Relaxed structures: TiCu6Al

One point defect at a time was put into TiCu6Al: Cu-on-Al antisite; Al-on-Ti antisite; Cu vacancy (site 1 of 4). The perfect cell has 32 atoms. Its lattice was held, and the atoms relaxed.

A neutral Cu-on-Al antisite in TiCu6Al (Pmm2), 32-atom cell, relaxed in PBEsol (VASP):
{"group": "Imm2", "cell": {"a": 8.526, "b": 10.175, "c": 9.01}, "sites": [["Al", "2a", 0, 0, 0.3237], ["Al", "2b", 0, 0.5, 0.3226], ["Al", "2b", 0, 0.5, 0.8224], ["Cu", "2a", 0, 0, 0.827], ["Cu", "4c", 0.2482, 0, 0.6696], ["Cu", "4c", 0.2497, 0, 0.1678], ["Cu", "4d", 0, 0.1237, 0.5801], ["Cu", "4d", 0, 0.124, 0.0771], ["Cu", "4d", 0, 0.2487, 0.8352], ["Cu", "4d", 0, 0.2502, 0.3372], ["Cu", "4d", 0, 0.3752, 0.0766], ["Cu", "4d", 0, 0.3755, 0.5776], ["Cu", "8e", 0.2493, 0.1218, 0.9208], ["Cu", "8e", 0.2494, 0.122, 0.4218], ["Ti", "8e", 0.2494, 0.2497, 0.1729]]}

A neutral Al-on-Ti antisite in TiCu6Al (Pmm2), 32-atom cell, relaxed in PBEsol (VASP):
{"group": "Imm2", "cell": {"a": 8.526, "b": 10.175, "c": 9.01}, "sites": [["Al", "2b", 0, 0.5, 0.9185], ["Al", "8e", 0.2481, 0.2526, 0.5747], ["Cu", "4c", 0.2453, 0.5, 0.0831], ["Cu", "4c", 0.2495, 0.5, 0.5869], ["Cu", "4d", 0, 0.1272, 0.6718], ["Cu", "4d", 0, 0.1275, 0.1732], ["Cu", "4d", 0, 0.25, 0.4169], ["Cu", "4d", 0, 0.2504, 0.9191], ["Cu", "4d", 0, 0.3726, 0.6725], ["Cu", "4d", 0, 0.3728, 0.1685], ["Cu", "8e", 0.2475, 0.3744, 0.8307], ["Cu", "8e", 0.2498, 0.3752, 0.3261], ["Ti", "2a", 0, 0, 0.4241], ["Ti", "2a", 0, 0, 0.9253], ["Ti", "2b", 0, 0.5, 0.4223]]}

A neutral Cu vacancy (site 1 of 4) in TiCu6Al (Pmm2), 32-atom cell, relaxed in PBEsol (VASP):
31
Lattice="-4.2629 -5.0875 -4.5048 4.2629 5.0875 -4.5048 4.2629 -5.0875 -4.5048" pbc="T T T"
Ti 2.121 -7.616 -10.583
Cu 2.118 -5.064 -10.521
Ti 2.232 -2.491 -10.54
Ti 6.294 -2.491 -10.54
Cu 4.263 -3.873 -9.718
Cu 2.123 -6.322 -8.291
Cu 2.132 -3.827 -8.314
Cu 2.125 -1.222 -8.299
Cu 6.401 -1.222 -8.299
Cu 0 -7.683 -7.594
Cu 4.263 -2.526 -7.623
Cu 0 -2.582 -7.524
Al 4.263 -0.028 -7.468
Al 0 -0.023 -7.408
Al 0 -5.17 -7.337
Ti 2.142 -2.528 -6.079
Cu -2.149 -5.061 -6.018
Cu 2.149 -5.061 -6.018
Cu 2.145 0.023 -6.016
Cu 0 -3.846 -5.201
Cu 4.263 -3.833 -5.22
Cu 0 -1.306 -5.186
Cu 4.263 -1.26 -5.213
Cu 4.263 1.274 -5.222
Cu 4.263 3.801 -5.201
Cu -2.112 -3.831 -3.797
Cu 2.112 -3.831 -3.797
Cu 2.14 -1.235 -3.786
Cu 2.131 1.261 -3.81
Cu 0 -2.555 -2.98
Al 0 -0.003 -2.919
